Relaxed structures: CsK3Au2Bi2

In CsK3Au2Bi2, a fraction x of the K atoms was replaced by Rb. Every composition used one cell of 8 atoms with 3 of these sites, and the atoms and the lattice relaxed.

CsK3Au2Bi2 (Pm), relaxed in mBEEF (VASP):
{"group": "Pm", "cell": {"a": 6.534, "b": 7.289, "c": 7.087, "beta": 111.08}, "sites": [["Au", "2c", 0.4655, 0.2544, 0.8251], ["Bi", "1a", 0.2514, 0, 0.5451], ["Bi", "1b", 0.7097, 0.5, 0.101], ["Cs", "1a", 0.9857, 0, 0.9553], ["K", "1a", 0.645, 0, 0.283], ["K", "1b", 0.3153, 0.5, 0.3682], ["K", "1b", 0.974, 0.5, 0.6983]]}

CsRbK2Au2Bi2 (Pm), relaxed in PBEsol (our DFT code):
{"group": "Pm", "cell": {"a": 6.616, "b": 6.894, "c": 6.997, "beta": 109.53}, "sites": [["Au", "2c", 0.4683, 0.2586, 0.8222], ["Bi", "1a", 0.2232, 0, 0.5462], ["Bi", "1b", 0.7364, 0.5, 0.1046], ["Cs", "1a", 0.9763, 0, 0.9663], ["K", "1b", 0.3244, 0.5, 0.3581], ["K", "1b", 0.983, 0.5, 0.6874], ["Rb", "1a", 0.6323, 0, 0.2941]]}

CsRbK2Au2Bi2 (Pm), relaxed in mBEEF (VASP):
{"group": "Pm", "cell": {"a": 6.673, "b": 7.4, "c": 7.077, "beta": 111.35}, "sites": [["Au", "2c", 0.4671, 0.2548, 0.8214], ["Bi", "1a", 0.2414, 0, 0.554], ["Bi", "1b", 0.7136, 0.5, 0.0907], ["Cs", "1a", 0.9763, 0, 0.959], ["K", "1b", 0.322, 0.5, 0.3668], ["K", "1b", 0.9886, 0.5, 0.6987], ["Rb", "1a", 0.6361, 0, 0.2892]]}

CsRb2KAu2Bi2 (Pm), relaxed in PBEsol (our DFT code):
{"group": "Pm", "cell": {"a": 6.541, "b": 6.937, "c": 7.17, "beta": 109.78}, "sites": [["Au", "2c", 0.4745, 0.255, 0.821], ["Bi", "1a", 0.2339, 0, 0.5438], ["Bi", "1b", 0.7207, 0.5, 0.1075], ["Cs", "1a", 0.9895, 0, 0.9659], ["K", "1b", 0.3141, 0.5, 0.3658], ["Rb", "1a", 0.6387, 0, 0.2867], ["Rb", "1b", 0.9662, 0.5, 0.6894]]}

CsRb2KAu2Bi2 (Pm), relaxed in mBEEF (VASP):
{"group": "Pm", "cell": {"a": 6.585, "b": 7.494, "c": 7.283, "beta": 112.12}, "sites": [["Au", "2c", 0.4739, 0.2536, 0.8202], ["Bi", "1a", 0.2645, 0, 0.5511], ["Bi", "1b", 0.6881, 0.5, 0.0978], ["Cs", "1a", 0.9936, 0, 0.9531], ["K", "1b", 0.3029, 0.5, 0.3749], ["Rb", "1a", 0.6502, 0, 0.2788], ["Rb", "1b", 0.965, 0.5, 0.705]]}

CsRb3Au2Bi2 (Pm), relaxed in PBEsol (our DFT code):
{"group": "Pm", "cell": {"a": 6.7, "b": 7.043, "c": 7.094, "beta": 110.08}, "sites": [["Au", "2c", 0.4713, 0.2506, 0.8265], ["Bi", "1a", 0.2273, 0, 0.5492], ["Bi", "1b", 0.7283, 0.5, 0.0963], ["Cs", "1a", 0.9753, 0, 0.9655], ["Rb", "1a", 0.6331, 0, 0.2918], ["Rb", "1b", 0.3229, 0.5, 0.3591], ["Rb", "1b", 0.9827, 0.5, 0.6862]]}

CsRb3Au2Bi2 (Pm), relaxed in mBEEF (VASP):
{"group": "Pm", "cell": {"a": 6.765, "b": 7.56, "c": 7.209, "beta": 111.85}, "sites": [["Au", "2c", 0.4704, 0.2509, 0.8255], ["Bi", "1a", 0.2502, 0, 0.5607], ["Bi", "1b", 0.7044, 0.5, 0.0848], ["Cs", "1a", 0.9774, 0, 0.958], ["Rb", "1a", 0.6391, 0, 0.2862], ["Rb", "1b", 0.3174, 0.5, 0.3655], ["Rb", "1b", 0.9828, 0.5, 0.695]]}
